Hf2Ni3Si4 (Cmce)

The starting structure is Materials Project mp-14589.

VASP relaxed the atoms and the lattice in PBE, with PBE PAW potentials (Si, Ni_pv, Hf_pv), a 520 eV cutoff, Gaussian smearing of 0.1 eV and 6×6×4 k-points along the computed cell's own vectors. The spins are collinear and spin–orbit coupling is left out, so no moment has an orbital part. An atom's moment is the part within a sphere round it, so the atoms' moments needn't add up to the cell's.

Computing times, on virtual CPUs of a shared server
Method | k-points | Work | Runs | Total CPU time
PBE (VASP) | 6×6×4 | 1 cell of 18 atoms, relaxed | 5 | 3.5 h
A total includes any relaxation, mostly from another method's geometry, and further runs for band edges, spin states, other properties or references, whose cells and meshes can differ.

The PBE formation energy is against the pure elements, each relaxed by the same method, and has no fitted corrections. In a test on known compounds, such values lay typically 0.05 eV per atom from measured enthalpies, and over 0.18 in one case of ten. It doesn't show whether the crystal is stable against other compounds.

The crystal is orthorhombic, Cmce (No. 64), with a = 5.183 Å, b = 13.662 Å, c = 6.873 Å. These and the sites are of the conventional cell, and the computed one has 18 atoms.

Element | Site | Position | Spin moment in PBE (μB)
Si | 8f | 0, 0.3186, 0.4771 | 0.00
Si | 8e | 1/4, 0.0612, 1/4 | 0.00
Ni | 8e | 1/4, 0.2289, 1/4 | 0.00
Ni | 4a | 0, 0, 0 | 0.00
Hf | 8f | 0, 0.3961, 0.0978 | 0.00

Property | Method and value
Net spin moment of the 18-atom cell | PBE gives 0.00 μB
Formation energy | PBE gives −0.749 eV/atom
Volume | PBE gives 13.52 Å³ per atom

In PBE the state given has no atom with a moment of 0.1 μB or more, and no gap or one of under 0.1 eV. Its spins started with sizes of 1.5 μB on Ni. The crystal was first relaxed from a start with parallel spins, and two other patterns of signs were then tried at that geometry. Both ended with much the same moments as the first. An order that wasn't tried may lie lower. The relaxation kept the symmetry of the atoms and their starting spins. Any distortions of under 0.02 Å were then averaged out.